Relaxed structures: Si7C

Biaxial strain was applied to Si7C in the (110) plane. Positive strain is tensile. The atoms and the rest of the lattice relaxed, so that the only stress is the imposed one.

Si7C (P-4m2), relaxed in r2SCAN (VASP):
{"group": "P-4m2", "cell": {"a": 3.649, "c": 10.426}, "sites": [["C", "1c", 0.5, 0.5, 0.5], ["Si", "1b", 0.5, 0.5, 0], ["Si", "2e", 0, 0, 0.2697], ["Si", "2g", 0, 0.5, 0.1352], ["Si", "2g", 0, 0.5, 0.5949]]}

Si7C (P-4m2), relaxed in LDA (Quantum ESPRESSO):
{"group": "P-4m2", "cell": {"a": 3.616, "c": 10.343}, "sites": [["C", "1c", 0.5, 0.5, 0.5], ["Si", "1b", 0.5, 0.5, 0], ["Si", "2e", 0, 0, 0.2709], ["Si", "2g", 0, 0.5, 0.1359], ["Si", "2g", 0, 0.5, 0.5927]]}

Si7C (P-4m2), relaxed in mBEEF (VASP):
{"group": "P-4m2", "cell": {"a": 3.636, "c": 10.398}, "sites": [["C", "1c", 0.5, 0.5, 0.5], ["Si", "1b", 0.5, 0.5, 0], ["Si", "2e", 0, 0, 0.2695], ["Si", "2g", 0, 0.5, 0.1351], ["Si", "2g", 0, 0.5, 0.595]]}

Si7C (P-4m2), relaxed in LAK (VASP):
{"group": "P-4m2", "cell": {"a": 3.668, "c": 10.485}, "sites": [["C", "1c", 0.5, 0.5, 0.5], ["Si", "1b", 0.5, 0.5, 0], ["Si", "2e", 0, 0, 0.2684], ["Si", "2g", 0, 0.5, 0.1345], ["Si", "2g", 0, 0.5, 0.5968]]}

Si7C (P-4m2), relaxed in HSE06 (VASP):
{"group": "P-4m2", "cell": {"a": 3.639, "c": 10.416}, "sites": [["C", "1c", 0.5, 0.5, 0.5], ["Si", "1b", 0.5, 0.5, 0], ["Si", "2e", 0, 0, 0.27], ["Si", "2g", 0, 0.5, 0.1353], ["Si", "2g", 0, 0.5, 0.5943]]}

Si7C (P-4m2), -0.8% biaxial strain in the (110) plane, relaxed in r2SCAN (VASP):
{"group": "C222", "cell": {"a": 5.12, "b": 5.19, "c": 10.343}, "sites": [["C", "2c", 0, 0.5, 0.5], ["Si", "2b", 0, 0.5, 0], ["Si", "4i", 0, 0, 0.2699], ["Si", "4k", 0.25, 0.25, 0.4055], ["Si", "4k", 0.25, 0.25, 0.8647]]}

Si7C (P-4m2), -0.8% biaxial strain in the (110) plane, relaxed in PBEsol (VASP):
{"group": "C222", "cell": {"a": 5.109, "b": 5.184, "c": 10.327}, "sites": [["C", "2c", 0, 0.5, 0.5], ["Si", "2b", 0, 0.5, 0], ["Si", "4i", 0, 0, 0.2711], ["Si", "4k", 0.25, 0.25, 0.4076], ["Si", "4k", 0.25, 0.25, 0.864]]}

Si7C (P-4m2), -0.8% biaxial strain in the (110) plane, relaxed in HSE06 (VASP):
{"group": "C222", "cell": {"a": 5.105, "b": 5.177, "c": 10.332}, "sites": [["C", "2c", 0, 0.5, 0.5], ["Si", "2b", 0, 0.5, 0], ["Si", "4i", 0, 0, 0.2702], ["Si", "4k", 0.25, 0.25, 0.4061], ["Si", "4k", 0.25, 0.25, 0.8645]]}

Si7C (P-4m2), -1.6% biaxial strain in the (110) plane, relaxed in r2SCAN (VASP):
{"group": "C222", "cell": {"a": 5.078, "b": 5.22, "c": 10.26}, "sites": [["C", "2c", 0, 0.5, 0.5], ["Si", "2b", 0, 0.5, 0], ["Si", "4i", 0, 0, 0.2702], ["Si", "4k", 0.25, 0.25, 0.4059], ["Si", "4k", 0.25, 0.25, 0.8645]]}

Si7C (P-4m2), -1.6% biaxial strain in the (110) plane, relaxed in PBEsol (VASP):
{"group": "C222", "cell": {"a": 5.068, "b": 5.218, "c": 10.244}, "sites": [["C", "2c", 0, 0.5, 0.5], ["Si", "2b", 0, 0.5, 0], ["Si", "4i", 0, 0, 0.2714], ["Si", "4k", 0.25, 0.25, 0.4081], ["Si", "4k", 0.25, 0.25, 0.8638]]}

Si7C (P-4m2), -1.6% biaxial strain in the (110) plane, relaxed in mBEEF (VASP):
{"group": "C222", "cell": {"a": 5.06, "b": 5.2, "c": 10.232}, "sites": [["C", "2c", 0, 0.5, 0.5], ["Si", "2b", 0, 0.5, 0], ["Si", "4i", 0, 0, 0.27], ["Si", "4k", 0.25, 0.25, 0.4059], ["Si", "4k", 0.25, 0.25, 0.8646]]}

Si7C (P-4m2), -1.6% biaxial strain in the (110) plane, relaxed in LAK (VASP):
{"group": "C222", "cell": {"a": 5.104, "b": 5.24, "c": 10.318}, "sites": [["C", "2c", 0, 0.5, 0.5], ["Si", "2b", 0, 0.5, 0], ["Si", "4i", 0, 0, 0.269], ["Si", "4k", 0.25, 0.25, 0.404], ["Si", "4k", 0.25, 0.25, 0.8652]]}

Si7C (P-4m2), -1.6% biaxial strain in the (110) plane, relaxed in HSE06 (VASP):
{"group": "C222", "cell": {"a": 5.064, "b": 5.207, "c": 10.249}, "sites": [["C", "2c", 0, 0.5, 0.5], ["Si", "2b", 0, 0.5, 0], ["Si", "4i", 0, 0, 0.2705], ["Si", "4k", 0.25, 0.25, 0.4065], ["Si", "4k", 0.25, 0.25, 0.8644]]}

Si7C (P-4m2), -2.4% biaxial strain in the (110) plane, relaxed in r2SCAN (VASP):
{"group": "C222", "cell": {"a": 5.037, "b": 5.25, "c": 10.176}, "sites": [["C", "2c", 0, 0.5, 0.5], ["Si", "2b", 0, 0.5, 0], ["Si", "4i", 0, 0, 0.2705], ["Si", "4k", 0.25, 0.25, 0.4064], ["Si", "4k", 0.25, 0.25, 0.8643]]}

Si7C (P-4m2), -2.4% biaxial strain in the (110) plane, relaxed in PBEsol (VASP):
{"group": "C222", "cell": {"a": 5.027, "b": 5.251, "c": 10.16}, "sites": [["C", "2c", 0, 0.5, 0.5], ["Si", "2b", 0, 0.5, 0], ["Si", "4i", 0, 0, 0.2718], ["Si", "4k", 0.25, 0.25, 0.4087], ["Si", "4k", 0.25, 0.25, 0.8636]]}

Si7C (P-4m2), -2.4% biaxial strain in the (110) plane, relaxed in LDA (Quantum ESPRESSO):
{"group": "C222", "cell": {"a": 4.992, "b": 5.215, "c": 10.095}, "sites": [["C", "2c", 0, 0.5, 0.5], ["Si", "2b", 0, 0.5, 0], ["Si", "4i", 0, 0, 0.2718], ["Si", "4k", 0.25, 0.25, 0.4088], ["Si", "4k", 0.25, 0.25, 0.8636]]}

Si7C (P-4m2), -2.4% biaxial strain in the (110) plane, relaxed in mBEEF (VASP):
{"group": "C222", "cell": {"a": 5.019, "b": 5.229, "c": 10.148}, "sites": [["C", "2c", 0, 0.5, 0.5], ["Si", "2b", 0, 0.5, 0], ["Si", "4i", 0, 0, 0.2703], ["Si", "4k", 0.25, 0.25, 0.4064], ["Si", "4k", 0.25, 0.25, 0.8644]]}

Si7C (P-4m2), -2.4% biaxial strain in the (110) plane, relaxed in LAK (VASP):
{"group": "C222", "cell": {"a": 5.063, "b": 5.266, "c": 10.234}, "sites": [["C", "2c", 0, 0.5, 0.5], ["Si", "2b", 0, 0.5, 0], ["Si", "4i", 0, 0, 0.2693], ["Si", "4k", 0.25, 0.25, 0.4045], ["Si", "4k", 0.25, 0.25, 0.865]]}

Si7C (P-4m2), -2.4% biaxial strain in the (110) plane, relaxed in HSE06 (VASP):
{"group": "C222", "cell": {"a": 5.023, "b": 5.237, "c": 10.166}, "sites": [["C", "2c", 0, 0.5, 0.5], ["Si", "2b", 0, 0.5, 0], ["Si", "4i", 0, 0, 0.2708], ["Si", "4k", 0.25, 0.25, 0.407], ["Si", "4k", 0.25, 0.25, 0.8642]]}

Si7C (P-4m2), -2.4% biaxial strain in the (110) plane, other dimensions held, relaxed in r2SCAN (VASP):
{"group": "C222", "cell": {"a": 5.037, "b": 5.161, "c": 10.176}, "sites": [["C", "2c", 0, 0.5, 0.5], ["Si", "2b", 0, 0.5, 0], ["Si", "4i", 0, 0, 0.2706], ["Si", "4k", 0.25, 0.25, 0.4068], ["Si", "4k", 0.25, 0.25, 0.8643]]}

Si7C (P-4m2), -2.4% biaxial strain in the (110) plane, other dimensions held, relaxed in PBEsol (VASP):
{"group": "C222", "cell": {"a": 5.027, "b": 5.15, "c": 10.16}, "sites": [["C", "2c", 0, 0.5, 0.5], ["Si", "2b", 0, 0.5, 0], ["Si", "4i", 0, 0, 0.2718], ["Si", "4k", 0.25, 0.25, 0.409], ["Si", "4k", 0.25, 0.25, 0.8636]]}

Si7C (P-4m2), -2.4% biaxial strain in the (110) plane, other dimensions held, relaxed in mBEEF (VASP):
{"group": "C222", "cell": {"a": 5.019, "b": 5.143, "c": 10.148}, "sites": [["C", "2c", 0, 0.5, 0.5], ["Si", "2b", 0, 0.5, 0], ["Si", "4i", 0, 0, 0.2704], ["Si", "4k", 0.25, 0.25, 0.4068], ["Si", "4k", 0.25, 0.25, 0.8644]]}

Si7C (P-4m2), -2.4% biaxial strain in the (110) plane, other dimensions held, relaxed in LAK (VASP):
{"group": "C222", "cell": {"a": 5.063, "b": 5.187, "c": 10.234}, "sites": [["C", "2c", 0, 0.5, 0.5], ["Si", "2b", 0, 0.5, 0], ["Si", "4i", 0, 0, 0.2694], ["Si", "4k", 0.25, 0.25, 0.4049], ["Si", "4k", 0.25, 0.25, 0.8649]]}

Si7C (P-4m2), -2.4% biaxial strain in the (110) plane, other dimensions held, relaxed in HSE06 (VASP):
{"group": "C222", "cell": {"a": 5.023, "b": 5.147, "c": 10.166}, "sites": [["C", "2c", 0, 0.5, 0.5], ["Si", "2b", 0, 0.5, 0], ["Si", "4i", 0, 0, 0.2709], ["Si", "4k", 0.25, 0.25, 0.4074], ["Si", "4k", 0.25, 0.25, 0.8642]]}
